Relaxed structures: Nd2O3

In Nd2O3, every O atom was replaced by S or Se. Each began in the structure of Nd2O3, and the atoms and the lattice relaxed within its symmetry.

Nd2S3 (P-3m1), spin-polarized, relaxed in PBEsol (VASP):
{"group": "P-3m1", "cell": {"a": 4.454, "c": 6.87}, "sites": [["Nd", "2d", "1/3", "2/3", 0.234], ["S", "1a", 0, 0, 0], ["S", "2d", "1/3", "2/3", 0.6468]]}
